Relaxed structures: Hf3ZrN4

In Hf3ZrN4, a fraction x of the Zr atoms was replaced by Ti. Every composition used one cell of 16 atoms with 2 of these sites, and the atoms and the lattice relaxed.

Hf3TiN4 (Cm), relaxed in PBE:
{"group": "Cm", "cell": {"a": 6.221, "b": 10.77, "c": 3.114, "beta": 120.04}, "sites": [["Hf", "2a", 0.3315, 0.5, 0.3316], ["Hf", "4b", 0.1669, 0.2489, 0.6667], ["N", "4b", 0.0041, 0.1234, 0.0041], ["N", "4b", 0.4956, 0.1225, 0.9956], ["Ti", "2a", 0.3353, 0, 0.3356]]}
